Computed properties of CaCdCu (P4/nmm)

This crystal was built from CaMgCu (P4/nmm) by replacing Mg by Cd.

Structure relaxed by r2SCAN in our DFT code. Relaxed separately: PBEsol (our DFT code).

Computing times, on virtual CPUs of a shared AMD EPYC server
Method | k-points | One run
r2SCAN (our DFT code) | 8×8×5 | 40 s on 1 CPU
PBEsol (our DFT code) | 8×8×5 | 21 s on 1 CPU
r2SCAN+rVV10 (VASP) | 8×8×5 | not given
TM (VASP) | 8×8×5 | not given
HSE06 (our DFT code) | 7×7×4 | 46 s on 4 CPUs
One run is the wall time to compute the 6-atom cell from scratch, at fixed geometry with those k-points, plus any analysis of its bands, orbitals and charges, which differs between methods.

The plasma energy is the unscreened one, from the bands' slopes on the Fermi surface, which was sampled on a fine grid of its own, and not on the k-mesh. It is not the plasmon's energy, which is shifted by transitions between bands. Among metals that have been measured, Drude fits to optical data mostly come within 10% of such values for simple and noble metals. They are up to about 40% lower for transition metals and their compounds, and lower still for strongly correlated ones. The mean over directions is a root mean square, and can be far from the value in any one direction: here the values in the basal plane and along c differ by a factor of up to 1.7. The resistivity is only the part that phonons cause in a perfect, ordered crystal, by the Boltzmann equation with harmonic phonons and no thermal expansion. In tests, half of 74 compounds measured 1.1 to 2 times r2SCAN's value, or 1.2 to 2.1 times PBEsol's, in part from their defects. A quarter measured more, carbides often several times as much, and a few about a third less than was computed. The mean over directions is the inverse of the mean conductivity, and is near a polycrystal's value.

The crystal is tetragonal (P4/nmm). Its primitive cell in JSON:
{"lattice_angstrom": [[4.339, 0.0, 0.0], [0.0, 4.339, 0.0], [0.0, 0.0, 7.2862]], "species": ["Cd", "Cd", "Ca", "Ca", "Cu", "Cu"], "fractional": [[0.0, 0.0, 0.0], [0.5, 0.5, 0.0], [0.5, 0.0, 0.3453], [0.0, 0.5, 0.6547], [0.5, 0.0, 0.7736], [0.0, 0.5, 0.2264]]}

At 0 K, r2SCAN finds no imaginary vibration in a supercell of 108 atoms.

Method | Formation energy (eV/atom) | Volume per atom (Å³) | Resistivity from phonons at 300 K (mean over directions), in μΩ cm | Drude plasma energy (mean over directions), in eV
r2SCAN | −0.134 | 22.86 | 11.0 | 5.68
PBEsol | −0.125 | 22.12 | 10.0 | 5.60

It has no band gap in r2SCAN. It has none in HSE06 either.